Relaxed structures: PdZn3

One point defect at a time was put into PdZn3: Pd vacancy; Zn vacancy (next to 3 Pd and 9 Zn); Zn vacancy (next to 12 Zn). The perfect cell has 36 atoms. Its lattice was held, and the atoms relaxed.

PdZn3 (P-6m2), relaxed in r2SCAN (VASP):
{"group": "P-6m2", "cell": {"a": 2.814, "c": 8.4}, "sites": [["Pd", "1b", 0, 0, 0.5], ["Zn", "1a", 0, 0, 0], ["Zn", "2h", "1/3", "2/3", 0.2554]]}

A neutral Pd vacancy in PdZn3 (P-6m2), 36-atom cell, relaxed in r2SCAN (VASP):
{"group": "P-6m2", "cell": {"a": 8.442, "c": 8.4}, "sites": [["Pd", "1b", 0, 0, 0.5], ["Pd", "1f", "2/3", "1/3", 0.5], ["Pd", "6m", 0.0044, 0.3375, 0.5], ["Zn", "1a", 0, 0, 0], ["Zn", "1c", "1/3", "2/3", 0], ["Zn", "1e", "2/3", "1/3", 0], ["Zn", "6l", 0.3358, 0.0016, 0], ["Zn", "6n", 0.1112, 0.2224, 0.2551], ["Zn", "6n", 0.1208, 0.5604, 0.2625], ["Zn", "6n", 0.4434, 0.2217, 0.2576]]}

A neutral Pd vacancy in PdZn3 (P-6m2), 36-atom cell, relaxed in PBEsol (VASP):
{"group": "P-6m2", "cell": {"a": 8.384, "c": 8.373}, "sites": [["Pd", "1d", "1/3", "2/3", 0.5], ["Pd", "1f", "2/3", "1/3", 0.5], ["Pd", "6m", 0.3297, 0.0003, 0.5], ["Zn", "1a", 0, 0, 0], ["Zn", "1c", "1/3", "2/3", 0], ["Zn", "1e", "2/3", "1/3", 0], ["Zn", "6l", 0.0025, 0.3348, 0], ["Zn", "6n", 0.1063, 0.2125, 0.2631], ["Zn", "6n", 0.1103, 0.5551, 0.2576], ["Zn", "6n", 0.444, 0.222, 0.2552]]}

A neutral Zn vacancy (next to 3 Pd and 9 Zn) in PdZn3 (P-6m2), 36-atom cell, relaxed in r2SCAN (VASP):
{"group": "P3m1", "cell": {"a": 8.442, "c": 8.4}, "sites": [["Pd", "3d", 0.222, 0.4439, 0.5044], ["Pd", "3d", 0.2229, 0.1115, 0.5014], ["Pd", "3d", 0.5573, 0.1146, 0.4974], ["Zn", "1a", 0, 0, 0.2561], ["Zn", "1a", 0, 0, 0.7439], ["Zn", "1b", "1/3", "2/3", 0.2588], ["Zn", "1b", "1/3", "2/3", 0.747], ["Zn", "1c", "2/3", "1/3", 0.2504], ["Zn", "3d", 0.2216, 0.4431, 0.0002], ["Zn", "3d", 0.226, 0.113, 0.9987], ["Zn", "3d", 0.5581, 0.1162, 0.9958], ["Zn", "6e", 0.0011, 0.3342, 0.2574], ["Zn", "6e", 0.3422, 0.0076, 0.7436]]}

A neutral Zn vacancy (next to 3 Pd and 9 Zn) in PdZn3 (P-6m2), 36-atom cell, relaxed in PBEsol (VASP):
{"group": "P3m1", "cell": {"a": 8.384, "c": 8.373}, "sites": [["Pd", "3d", 0.2187, 0.1094, 0.4978], ["Pd", "3d", 0.2219, 0.4438, 0.501], ["Pd", "3d", 0.5552, 0.1105, 0.5046], ["Zn", "1a", 0, 0, 0.2512], ["Zn", "1b", "1/3", "2/3", 0.2562], ["Zn", "1b", "1/3", "2/3", 0.7435], ["Zn", "1c", "2/3", "1/3", 0.2595], ["Zn", "1c", "2/3", "1/3", 0.7468], ["Zn", "3d", 0.2167, 0.1083, 0.9957], ["Zn", "3d", 0.2208, 0.4416, 0.9987], ["Zn", "3d", 0.555, 0.11, 0.0001], ["Zn", "6e", 0.3251, 0.0008, 0.7435], ["Zn", "6e", 0.3346, 0.0009, 0.2573]]}

A neutral Zn vacancy (next to 12 Zn) in PdZn3 (P-6m2), 36-atom cell, relaxed in r2SCAN (VASP):
{"group": "P-6m2", "cell": {"a": 8.442, "c": 8.4}, "sites": [["Pd", "1b", 0, 0, 0.5], ["Pd", "1d", "1/3", "2/3", 0.5], ["Pd", "1f", "2/3", "1/3", 0.5], ["Pd", "6m", 0.3335, 0.0007, 0.5], ["Zn", "1a", 0, 0, 0], ["Zn", "1e", "2/3", "1/3", 0], ["Zn", "6l", 0.005, 0.3413, 0], ["Zn", "6n", 0.1132, 0.2263, 0.2546], ["Zn", "6n", 0.1153, 0.5577, 0.2543], ["Zn", "6n", 0.4434, 0.2217, 0.2556]]}

A neutral Zn vacancy (next to 12 Zn) in PdZn3 (P-6m2), 36-atom cell, relaxed in PBEsol (VASP):
{"group": "P-6m2", "cell": {"a": 8.384, "c": 8.373}, "sites": [["Pd", "1b", 0, 0, 0.5], ["Pd", "1d", "1/3", "2/3", 0.5], ["Pd", "1f", "2/3", "1/3", 0.5], ["Pd", "6m", 0.0003, 0.334, 0.5], ["Zn", "1c", "1/3", "2/3", 0], ["Zn", "1e", "2/3", "1/3", 0], ["Zn", "6l", 0.0023, 0.3274, 0], ["Zn", "6n", 0.1089, 0.2178, 0.2542], ["Zn", "6n", 0.1102, 0.5551, 0.2554], ["Zn", "6n", 0.4414, 0.2207, 0.255]]}
